Relaxed structures: GeSi4C

In GeSi4C, one Ge atom in 4 was replaced by P, As or Sb. All runs used one cell of 24 atoms, in which the atoms and the lattice relaxed.

GeSi4C (P3m1), relaxed in LDA (CP2K):
{"group": "P3m1", "cell": {"a": 3.605, "c": 8.936}, "sites": [["C", "1b", "1/3", "2/3", 0.927], ["Ge", "1c", "2/3", "1/3", 0.8589], ["Si", "1a", 0, 0, 0.2369], ["Si", "1a", 0, 0, 0.4963], ["Si", "1b", "1/3", "2/3", 0.1371], ["Si", "1c", "2/3", "1/3", 0.5937]]}

P substituting for Ge in GeSi4C (P3m1), 1 in 4, relaxed in r2SCAN (VASP):
{"group": "P3m1", "cell": {"a": 7.346, "c": 8.893}, "sites": [["C", "1b", "1/3", "2/3", 0.9281], ["C", "3d", 0.2975, 0.1488, 0.9232], ["Ge", "3d", 0.0119, 0.5059, 0.8593], ["P", "1a", 0, 0, 0.8633], ["Si", "1a", 0, 0, 0.6037], ["Si", "1b", "1/3", "2/3", 0.1429], ["Si", "1c", "2/3", "1/3", 0.2185], ["Si", "1c", "2/3", "1/3", 0.4875], ["Si", "3d", 0.166, 0.332, 0.5026], ["Si", "3d", 0.166, 0.3321, 0.2404], ["Si", "3d", 0.324, 0.162, 0.1357], ["Si", "3d", 0.5014, 0.0028, 0.591]]}

P substituting for Ge in GeSi4C (P3m1), 1 in 4, relaxed in PBEsol (GPAW):
{"group": "P3m1", "cell": {"a": 7.323, "c": 8.909}, "sites": [["C", "1b", "1/3", "2/3", 0.9272], ["C", "3d", 0.2968, 0.1484, 0.9218], ["Ge", "3d", 0.01, 0.505, 0.8614], ["P", "1a", 0, 0, 0.8631], ["Si", "1a", 0, 0, 0.6043], ["Si", "1b", "1/3", "2/3", 0.1415], ["Si", "1c", "2/3", "1/3", 0.2166], ["Si", "1c", "2/3", "1/3", 0.4848], ["Si", "3d", 0.1662, 0.3324, 0.2413], ["Si", "3d", 0.1663, 0.3325, 0.503], ["Si", "3d", 0.3231, 0.1615, 0.1341], ["Si", "3d", 0.5022, 0.0044, 0.5926]]}

P substituting for Ge in GeSi4C (P3m1), 1 in 4, relaxed in LDA (CP2K):
{"group": "P3m1", "cell": {"a": 7.245, "c": 8.81}, "sites": [["C", "1b", "1/3", "2/3", 0.9271], ["C", "3d", 0.2957, 0.1479, 0.923], ["Ge", "3d", 0.0113, 0.5057, 0.8601], ["P", "1a", 0, 0, 0.8631], ["Si", "1a", 0, 0, 0.6037], ["Si", "1b", "1/3", "2/3", 0.1415], ["Si", "1c", "2/3", "1/3", 0.2171], ["Si", "1c", "2/3", "1/3", 0.4859], ["Si", "3d", 0.1662, 0.3324, 0.2407], ["Si", "3d", 0.1663, 0.3327, 0.5027], ["Si", "3d", 0.3235, 0.1617, 0.1345], ["Si", "3d", 0.5019, 0.0038, 0.5928]]}

As substituting for Ge in GeSi4C (P3m1), 1 in 4, relaxed in r2SCAN (VASP):
{"group": "P3m1", "cell": {"a": 7.379, "c": 8.943}, "sites": [["As", "1a", 0, 0, 0.8664], ["C", "1b", "1/3", "2/3", 0.9282], ["C", "3d", 0.3542, 0.1771, 0.9263], ["Ge", "3d", 0.5028, 0.0056, 0.8577], ["Si", "1a", 0, 0, 0.5955], ["Si", "1b", "1/3", "2/3", 0.1402], ["Si", "1c", "2/3", "1/3", 0.2375], ["Si", "1c", "2/3", "1/3", 0.4981], ["Si", "3d", 0.0002, 0.5001, 0.5905], ["Si", "3d", 0.1658, 0.3315, 0.2345], ["Si", "3d", 0.1661, 0.3322, 0.4976], ["Si", "3d", 0.3359, 0.168, 0.138]]}

As substituting for Ge in GeSi4C (P3m1), 1 in 4, relaxed in PBEsol (GPAW):
{"group": "P3m1", "cell": {"a": 7.358, "c": 8.961}, "sites": [["As", "1a", 0, 0, 0.8688], ["C", "1b", "1/3", "2/3", 0.9273], ["C", "3d", 0.3526, 0.1763, 0.9251], ["Ge", "3d", 0.5025, 0.005, 0.8586], ["Si", "1a", 0, 0, 0.5978], ["Si", "1b", "1/3", "2/3", 0.1394], ["Si", "1c", "2/3", "1/3", 0.2374], ["Si", "1c", "2/3", "1/3", 0.4977], ["Si", "3d", 0.0004, 0.5002, 0.5914], ["Si", "3d", 0.1656, 0.3312, 0.2349], ["Si", "3d", 0.1658, 0.3317, 0.4972], ["Si", "3d", 0.3358, 0.1679, 0.1366]]}

As substituting for Ge in GeSi4C (P3m1), 1 in 4, relaxed in LDA (CP2K):
{"group": "P3m1", "cell": {"a": 7.278, "c": 8.865}, "sites": [["As", "1a", 0, 0, 0.8691], ["C", "1b", "1/3", "2/3", 0.9279], ["C", "3d", 0.3587, 0.1793, 0.9259], ["Ge", "3d", 0.5034, 0.0068, 0.8577], ["Si", "1a", 0, 0, 0.5974], ["Si", "1b", "1/3", "2/3", 0.1392], ["Si", "1c", "2/3", "1/3", 0.2391], ["Si", "1c", "2/3", "1/3", 0.4989], ["Si", "3d", 0.0008, 0.5004, 0.5918], ["Si", "3d", 0.1655, 0.331, 0.2341], ["Si", "3d", 0.1658, 0.3316, 0.4969], ["Si", "3d", 0.337, 0.1685, 0.1365]]}

Sb substituting for Ge in GeSi4C (P3m1), 1 in 4, relaxed in r2SCAN (VASP):
{"group": "P3m1", "cell": {"a": 7.412, "c": 8.995}, "sites": [["C", "1b", "1/3", "2/3", 0.9267], ["C", "3d", 0.3594, 0.1797, 0.9297], ["Ge", "3d", 0.5031, 0.0063, 0.8595], ["Sb", "1a", 0, 0, 0.8667], ["Si", "1a", 0, 0, 0.5789], ["Si", "1b", "1/3", "2/3", 0.1372], ["Si", "1c", "2/3", "1/3", 0.2415], ["Si", "1c", "2/3", "1/3", 0.5], ["Si", "3d", 0.1669, 0.3339, 0.2328], ["Si", "3d", 0.1686, 0.3372, 0.4948], ["Si", "3d", 0.3382, 0.1691, 0.1411], ["Si", "3d", 0.5003, 0.0005, 0.5919]]}

Sb substituting for Ge in GeSi4C (P3m1), 1 in 4, relaxed in PBEsol (GPAW):
{"group": "P3m1", "cell": {"a": 7.391, "c": 9.008}, "sites": [["C", "1b", "1/3", "2/3", 0.9259], ["C", "3d", 0.3568, 0.1784, 0.9288], ["Ge", "3d", 0.5021, 0.0043, 0.8604], ["Sb", "1a", 0, 0, 0.8664], ["Si", "1a", 0, 0, 0.5795], ["Si", "1b", "1/3", "2/3", 0.1366], ["Si", "1c", "2/3", "1/3", 0.2412], ["Si", "1c", "2/3", "1/3", 0.4996], ["Si", "3d", 0.1669, 0.3338, 0.2331], ["Si", "3d", 0.1688, 0.3377, 0.4945], ["Si", "3d", 0.3377, 0.1688, 0.1404], ["Si", "3d", 0.5002, 0.0005, 0.593]]}

Sb substituting for Ge in GeSi4C (P3m1), 1 in 4, relaxed in LDA (CP2K):
{"group": "P3m1", "cell": {"a": 7.316, "c": 8.908}, "sites": [["C", "1b", "1/3", "2/3", 0.9267], ["C", "3d", 0.3645, 0.1822, 0.9295], ["Ge", "3d", 0.5039, 0.0078, 0.8594], ["Sb", "1a", 0, 0, 0.8673], ["Si", "1a", 0, 0, 0.5797], ["Si", "1b", "1/3", "2/3", 0.1366], ["Si", "1c", "2/3", "1/3", 0.2428], ["Si", "1c", "2/3", "1/3", 0.5007], ["Si", "3d", 0.1667, 0.3334, 0.2322], ["Si", "3d", 0.1687, 0.3373, 0.4943], ["Si", "3d", 0.3392, 0.1696, 0.1402], ["Si", "3d", 0.5001, 0.0003, 0.5931]]}
